Relaxed structures: ScCu2InS4

Biaxial strain was applied to ScCu2InS4 in the (100) plane. Positive strain is tensile. The atoms and the rest of the lattice relaxed, so that the only stress is the imposed one.

ScCu2InS4 (I-4), relaxed in PBEsol (GPAW):
{"group": "I-4", "cell": {"a": 5.445, "c": 11.105}, "sites": [["Cu", "2a", 0, 0, 0], ["Cu", "2d", 0, 0.5, 0.75], ["In", "2c", 0, 0.5, 0.25], ["S", "8g", 0.2232, 0.7477, 0.876], ["Sc", "2b", 0, 0, 0.5]]}

ScCu2InS4 (I-4), -0.75% biaxial strain in the (100) plane, relaxed in PBEsol (GPAW):
{"group": "C2", "cell": {"a": 7.71, "b": 11.021, "c": 5.404, "beta": 134.41}, "sites": [["Cu", "2a", 0, 0.0006, 0], ["Cu", "2b", 0, 0.2509, 0.5], ["In", "2b", 0, 0.7493, 0.5], ["S", "4c", 0.2235, 0.124, 0.9698], ["S", "4c", 0.2491, 0.3761, 0.5264], ["Sc", "2a", 0, 0.499, 0]]}

ScCu2InS4 (I-4), +0.75% biaxial strain in the (100) plane, relaxed in PBEsol (GPAW):
{"group": "C2", "cell": {"a": 7.68, "b": 11.188, "c": 5.382, "beta": 134.41}, "sites": [["Cu", "2a", 0, 0.9995, 0], ["Cu", "2b", 0, 0.7492, 0.5], ["In", "2b", 0, 0.2506, 0.5], ["S", "4c", 0.2237, 0.8758, 0.9699], ["S", "4c", 0.2489, 0.6241, 0.5261], ["Sc", "2a", 0, 0.5009, 0]]}

ScCu2InS4 (I-4), +1.5% biaxial strain in the (100) plane, relaxed in PBEsol (GPAW):
{"group": "C2", "cell": {"a": 7.661, "b": 11.271, "c": 5.318, "beta": 133.83}, "sites": [["Cu", "2a", 0, 0.999, 0], ["Cu", "2b", 0, 0.7484, 0.5], ["In", "2b", 0, 0.2511, 0.5], ["S", "4c", 0.2242, 0.8757, 0.9692], ["S", "4c", 0.25, 0.1241, 0.4725], ["Sc", "2a", 0, 0.5017, 0]]}

ScCu2InS4 (I-4), +1.5% biaxial strain in the (100) plane, other dimensions held, relaxed in PBEsol (GPAW):
{"group": "C2", "cell": {"a": 7.758, "b": 11.271, "c": 5.445, "beta": 134.57}, "sites": [["Cu", "2a", 0, 0.0004, 0], ["Cu", "2b", 0, 0.2506, 0.5], ["In", "2b", 0, 0.7497, 0.5], ["S", "4c", 0.2249, 0.1241, 0.4781], ["S", "4c", 0.2484, 0.3759, 0.9726], ["Sc", "2a", 0, 0.4994, 0]]}
